Relaxed structures: BN

Films of BN with (110) faces were cut to different thicknesses. Each has the bulk's composition, and bare surfaces. The in-plane lattice was held at the bulk's, and all atoms relaxed.

The (110) surface of BN (F-43m), 5.1 Å film, relaxed in PBE (GPAW):
8
Lattice="3.6228 0 0 0 2.5617 0 0 0 16.8455" pbc="T T F"
N 0.996 0 6.51
B 1.662 1.281 6.734
B 0.006 0 7.679
N 2.771 1.281 7.731
N 0.96 0 9.115
B 1.817 1.281 9.166
B 3.473 0 10.112
N 2.807 1.281 10.335

The (110) surface of BN (F-43m), 9.0 Å film, relaxed in PBE (GPAW):
14
Lattice="3.6228 0 0 0 2.5617 0 0 0 20.691" pbc="T T F"
N 0.979 0 6.502
B 1.643 1.281 6.719
B 0.01 0 7.726
N 2.753 1.281 7.75
N 0.921 0 9.065
B 1.823 1.281 9.075
B 0.022 0 10.346
N 2.739 1.281 10.346
N 0.921 0 11.626
B 1.823 1.281 11.616
N 2.753 1.281 12.941
B 0.01 0 12.965
B 1.643 1.281 13.972
N 0.979 0 14.189

The (110) surface of BN (F-43m), 12.8 Å film, relaxed in PBE (GPAW):
20
Lattice="3.6228 0 0 0 2.5617 0 0 0 24.5365" pbc="T T F"
N 0.973 0 6.502
B 1.638 1.281 6.719
B 0.004 0 7.725
N 2.748 1.281 7.749
N 0.915 0 9.065
B 1.818 1.281 9.076
B 0.015 0 10.342
N 2.732 1.281 10.343
N 0.919 0 11.628
B 1.824 1.281 11.628
B 0.013 0 12.909
N 2.73 1.281 12.908
N 0.92 0 14.194
B 1.826 1.281 14.194
B 0.006 0 15.461
N 2.727 1.281 15.471
N 0.936 0 16.787
B 1.816 1.281 16.812
B 3.449 0 17.818
N 2.784 1.281 18.035

The (110) surface of BN (F-43m), 16.7 Å film, relaxed in PBE (GPAW):
26
Lattice="3.6228 0 0 0 2.5617 0 0 0 28.3821" pbc="T T F"
N 0.97 0 6.502
B 1.635 1.281 6.719
B 0.001 0 7.725
N 2.744 1.281 7.749
N 0.912 0 9.065
B 1.814 1.281 9.076
B 0.012 0 10.342
N 2.729 1.281 10.343
N 0.916 0 11.628
B 1.821 1.281 11.628
B 0.011 0 12.909
N 2.728 1.281 12.909
N 0.916 0 14.191
B 1.822 1.281 14.191
B 0.011 0 15.473
N 2.728 1.281 15.473
N 0.916 0 16.754
B 1.821 1.281 16.754
B 0.012 0 18.04
N 2.729 1.281 18.039
N 0.912 0 19.317
B 1.814 1.281 19.306
N 2.744 1.281 20.633
B 0.001 0 20.657
B 1.635 1.281 21.663
N 0.97 0 21.88
